Crystal record: Cu3AsS4 (Pc)

Cu3AsS4 was modelled from Cu3AsS4 (Pmn21) by rearranging the Cu and As atoms into a pattern of space group Pc.

Method
VASP relaxed the cell in r2SCAN, with PBE PAW potentials (S, Cu, As), a 500 eV cutoff, Gaussian smearing of 0.1 eV. A copy was also relaxed with PBEsol (GPAW) and the machine-learned potential PET-OMAD-S.

Computing times, on virtual CPUs of a shared Intel Xeon server
Method | k-points | One run
r2SCAN (VASP) | 5×5×6 | not given
r2SCAN (GPAW) | 5×5×6 | 8.4 min on 8 CPUs
PBEsol (GPAW) | 5×5×6 | 3.8 min on 8 CPUs
rMS-RPBEl (VASP) | 5×5×6 | not given
HSEsol (VASP) | 3×3×3 | not given
HSE06 (VASP) | 3×3×3 | not given
PET-OMAD-S | n/a | under 1 s on 1 CPU
PBEsol+DMFT (w2dynamics) | 6×6×6 | not given
One run is the wall time to compute the 16-atom cell from scratch, at fixed geometry with those k-points, plus any analysis of its bands, orbitals and charges, which differs between methods. DMFT's k-points and times are for primitive cells, which can have fewer atoms, and one run covers its bands and all the iterations of its loop.

The formation energy's elemental references include the S8 molecule. The density of states is a broadened average over interpolated bands, and can be 20% or more from the value at the Fermi level itself.

Structure
The crystal is monoclinic (Pc). Its primitive cell in extended XYZ format, in Å:
16
Lattice="7.1097 0 0 0 6.8339 0.2966 0 0.2871 6.0437" pbc="T T T"
S 7.068 5.854 3.991
S 3.909 1.577 0.904
S 0.267 0.9 0.798
S 3.447 5.887 4.012
S 1.819 2.437 3.842
S 1.511 4.317 0.946
S 5.44 2.47 3.864
S 4.978 4.994 1.052
Cu 6.938 5.995 6.186
Cu 3.637 1.296 3.152
Cu 1.676 4.614 3.226
Cu 1.949 2.578 6.038
Cu 5.251 4.713 3.301
Cu 0.102 1.197 3.078
As 5.818 2.466 0.11
As 3.069 5.883 0.259

Properties
Formation energy (eV/atom): r2SCAN gives −0.224, PBEsol gives −0.184, PET-OMAD-S gives −0.187
Volume per atom (Å³): r2SCAN gives 18.31, PBEsol gives 17.84, PET-OMAD-S gives 17.77
Bulk modulus (GPa): PET-OMAD-S gives 69
Density of states within 0.4 eV of E_F (states/eV per atom): r2SCAN gives 0.61, PBEsol gives 0.59

It has no band gap in r2SCAN, and the states at the Fermi level are mainly Cu d and S p. Dynamical mean-field theory (PBEsol+DMFT in w2dynamics; U = 9.4 eV and J = 0.98 eV on Cu d; a static U of 2 eV on As p and 3 eV on S p) describes the paramagnet at 600 K. Such results depend on U and J, and some true Mott insulators stay metals. The paramagnet is a Fermi liquid. It has a mass enhancement of 1.0 and no large unscreened d moment.

Experiment
A sample of this composition has been made, with a cell that fits I-42m (Gaines, 1957).

Stability
At 0 K, PET-OMAD-S finds no imaginary vibration in a supercell of 64 atoms. In r2SCAN another ordering, of space group Pmn21, lies 75 meV/atom lower.